Relaxed structures: ZrRuFeSn

In ZrRuFeSn, every Sn atom was replaced by Si, Ge or Pb. Each began in the structure of ZrRuFeSn, and the atoms and the lattice relaxed within its symmetry.

ZrRuFeSn (F-43m), relaxed in AM05 (VASP):
{"group": "F-43m", "cell": {"a": 6.285}, "sites": [["Fe", "4c", 0.25, 0.25, 0.25], ["Ru", "4d", 0.25, 0.25, 0.75], ["Sn", "4b", 0, 0, 0.5], ["Zr", "4a", 0, 0, 0]]}

ZrRuFeSn (F-43m), relaxed in HSE06 (our DFT code):
{"group": "F-43m", "cell": {"a": 6.316}, "sites": [["Fe", "4c", 0.25, 0.25, 0.25], ["Ru", "4d", 0.25, 0.25, 0.75], ["Sn", "4b", 0, 0, 0.5], ["Zr", "4a", 0, 0, 0]]}

ZrRuFeSi (F-43m), relaxed in AM05 (VASP):
{"group": "F-43m", "cell": {"a": 6.013}, "sites": [["Fe", "4c", 0.25, 0.25, 0.25], ["Ru", "4d", 0.25, 0.25, 0.75], ["Si", "4b", 0, 0, 0.5], ["Zr", "4a", 0, 0, 0]]}

ZrRuFeSi (F-43m), relaxed in r2SCAN+rVV10 (our DFT code):
{"group": "F-43m", "cell": {"a": 6.039}, "sites": [["Fe", "4d", 0.25, 0.25, 0.75], ["Ru", "4c", 0.25, 0.25, 0.25], ["Si", "4b", 0, 0, 0.5], ["Zr", "4a", 0, 0, 0]]}

ZrRuFeSi (F-43m), relaxed in HSE06 (our DFT code):
{"group": "F-43m", "cell": {"a": 6.039}, "sites": [["Fe", "4c", 0.25, 0.25, 0.25], ["Ru", "4d", 0.25, 0.25, 0.75], ["Si", "4b", 0, 0, 0.5], ["Zr", "4a", 0, 0, 0]]}

ZrRuFeGe (F-43m), relaxed in AM05 (VASP):
{"group": "F-43m", "cell": {"a": 6.082}, "sites": [["Fe", "4d", 0.25, 0.25, 0.75], ["Ge", "4b", 0, 0, 0.5], ["Ru", "4c", 0.25, 0.25, 0.25], ["Zr", "4a", 0, 0, 0]]}

ZrRuFeGe (F-43m), relaxed in r2SCAN+rVV10 (our DFT code):
{"group": "F-43m", "cell": {"a": 6.109}, "sites": [["Fe", "4d", 0.25, 0.25, 0.75], ["Ge", "4b", 0, 0, 0.5], ["Ru", "4c", 0.25, 0.25, 0.25], ["Zr", "4a", 0, 0, 0]]}

ZrRuFeGe (F-43m), relaxed in HSE06 (our DFT code):
{"group": "F-43m", "cell": {"a": 6.111}, "sites": [["Fe", "4d", 0.25, 0.25, 0.75], ["Ge", "4b", 0, 0, 0.5], ["Ru", "4c", 0.25, 0.25, 0.25], ["Zr", "4a", 0, 0, 0]]}

ZrRuFePb (F-43m), relaxed in AM05 (VASP):
{"group": "F-43m", "cell": {"a": 6.365}, "sites": [["Fe", "4d", 0.25, 0.25, 0.75], ["Pb", "4b", 0, 0, 0.5], ["Ru", "4c", 0.25, 0.25, 0.25], ["Zr", "4a", 0, 0, 0]]}

ZrRuFePb (F-43m), relaxed in r2SCAN+rVV10 (our DFT code):
{"group": "F-43m", "cell": {"a": 6.394}, "sites": [["Fe", "4c", 0.25, 0.25, 0.25], ["Pb", "4b", 0, 0, 0.5], ["Ru", "4d", 0.25, 0.25, 0.75], ["Zr", "4a", 0, 0, 0]]}

ZrRuFePb (F-43m), relaxed in HSE06 (our DFT code):
{"group": "F-43m", "cell": {"a": 6.397}, "sites": [["Fe", "4c", 0.25, 0.25, 0.25], ["Pb", "4b", 0, 0, 0.5], ["Ru", "4d", 0.25, 0.25, 0.75], ["Zr", "4a", 0, 0, 0]]}

ZrRuFePb (F-43m), held on the lattice of ZrRuFeSn, spin-polarized, relaxed in r2SCAN (our DFT code):
{"group": "F-43m", "cell": {"a": 6.333}, "sites": [["Fe", "4d", 0.25, 0.25, 0.75], ["Pb", "4b", 0, 0, 0.5], ["Ru", "4c", 0.25, 0.25, 0.25], ["Zr", "4a", 0, 0, 0]]}

ZrRuFePb (F-43m), held on the lattice of ZrRuFeSn, spin-polarized, relaxed in PBEsol (our DFT code):
{"group": "F-43m", "cell": {"a": 6.292}, "sites": [["Fe", "4d", 0.25, 0.25, 0.75], ["Pb", "4b", 0, 0, 0.5], ["Ru", "4c", 0.25, 0.25, 0.25], ["Zr", "4a", 0, 0, 0]]}

ZrRuFePb (F-43m), held on the lattice of ZrRuFeSn, spin-polarized, relaxed in AM05 (VASP):
{"group": "F-43m", "cell": {"a": 6.285}, "sites": [["Fe", "4c", 0.25, 0.25, 0.25], ["Pb", "4b", 0, 0, 0.5], ["Ru", "4d", 0.25, 0.25, 0.75], ["Zr", "4a", 0, 0, 0]]}

ZrRuFePb (F-43m), held on the lattice of ZrRuFeSn, spin-polarized, relaxed in r2SCAN+rVV10 (our DFT code):
{"group": "F-43m", "cell": {"a": 6.314}, "sites": [["Fe", "4d", 0.25, 0.25, 0.75], ["Pb", "4b", 0, 0, 0.5], ["Ru", "4c", 0.25, 0.25, 0.25], ["Zr", "4a", 0, 0, 0]]}
